TlInNP (R3m)

The starting structure is that of InP (F-43m), with half of the P replaced by N and half of the In replaced by Tl in one ordered arrangement.

How was it computed?
PBEsol: plane-wave DFT, gave the structure
r2SCAN+SOC: meta-GGA DFT, at the PBEsol geometry
PET-MAD-S 1.6: machine-learned potential, relaxed for itself

Computing times, on virtual CPUs of a shared Intel Xeon (Granite Rapids) server
Method | k-points | One run
PBEsol | 12×12×12 | 3.2 min on 1 CPU
r2SCAN+SOC | 12×12×12 | 5.5 min on 2 CPUs
PET-MAD-S 1.6 | n/a | under 1 s on 1 CPU
One run is the wall time to compute the 4-atom cell from scratch, at fixed geometry with those k-points, plus any analysis of its bands, orbitals and charges, which differs between methods.

The density of states is a broadened average over interpolated bands, and can be 20% or more from the value at the Fermi level itself. The formation energy's elemental references include orthorhombic P. The Fermi velocity is from interpolated bands, which at times puts it 10 to 20% too low.

Where are the atoms?
The crystal is trigonal (R3m). Its primitive cell in JSON:
{"lattice_angstrom": [[1.9213, 1.1093, 6.5281], [-1.9213, 1.1093, 6.5281], [0.0, -2.2186, 6.5281]], "species": ["N", "P", "In", "Tl"], "fractional": [[0.872, 0.872, 0.872], [0.3801, 0.3801, 0.3801], [0.5109, 0.5109, 0.5109], [0.987, 0.987, 0.987]]}

What is known of its stability?
At 0 K, PBEsol finds no imaginary vibration at the zone centre. In PBEsol it is unstable against its elements.

What does the calculation predict?
Property | PBEsol | r2SCAN+SOC | PET-MAD-S 1.6
Formation energy (eV/atom) | 0.366 | n/a | 0.284
Volume per atom (Å³) | 20.87 | n/a | 21.14
Bulk modulus (GPa) | n/a | n/a | 81
Density of states at E_F (states/eV per atom) | 0.19 | 0.16 | n/a
Highest phonon at Γ (cm⁻¹) | 431 | n/a | 444
Mean Fermi velocity (10⁵ m/s) | 4.0 | 3.3 | n/a

It has no band gap in PBEsol. With 15×15×15 k-points in place of 12×12×12, PBEsol gives a mean Fermi velocity of 3.2 × 10⁵ m/s.